Relaxed structures: In6AsSb5

In In6AsSb5, every As atom was replaced by N or P. Each began in the structure of In6AsSb5, and the atoms and the lattice relaxed within its symmetry.

In6AsSb5 (Pmmm), unstable to distortion according to a learned potential, relaxed in PBEsol (VASP):
{"group": "Pmmm", "cell": {"a": 3.851, "b": 7.826, "c": 10.131}, "sites": [["As", "1h", 0.5, 0.5, 0.5], ["In", "2m", 0, 0.2258, 0], ["In", "4u", 0, 0.2745, 0.3424], ["Sb", "1d", 0.5, 0, 0.5], ["Sb", "2s", 0.5, 0, 0.1884], ["Sb", "2t", 0.5, 0.5, 0.1481]]}

In6NSb5 (Pmmm), unstable to distortion according to a learned potential, relaxed in PBEsol (VASP):
{"group": "Pmmm", "cell": {"a": 3.18, "b": 8.249, "c": 11.117}, "sites": [["In", "2m", 0, 0.2003, 0], ["In", "4u", 0, 0.3193, 0.3666], ["N", "1h", 0.5, 0.5, 0.5], ["Sb", "1d", 0.5, 0, 0.5], ["Sb", "2s", 0.5, 0, 0.2224], ["Sb", "2t", 0.5, 0.5, 0.139]]}

In6PSb5 (Pmmm), unstable to distortion according to a learned potential, relaxed in PBEsol (VASP):
{"group": "Pmmm", "cell": {"a": 3.57, "b": 7.701, "c": 10.89}, "sites": [["In", "2m", 0, 0.2232, 0], ["In", "4u", 0, 0.287, 0.3501], ["P", "1h", 0.5, 0.5, 0.5], ["Sb", "1d", 0.5, 0, 0.5], ["Sb", "2s", 0.5, 0, 0.1952], ["Sb", "2t", 0.5, 0.5, 0.1495]]}
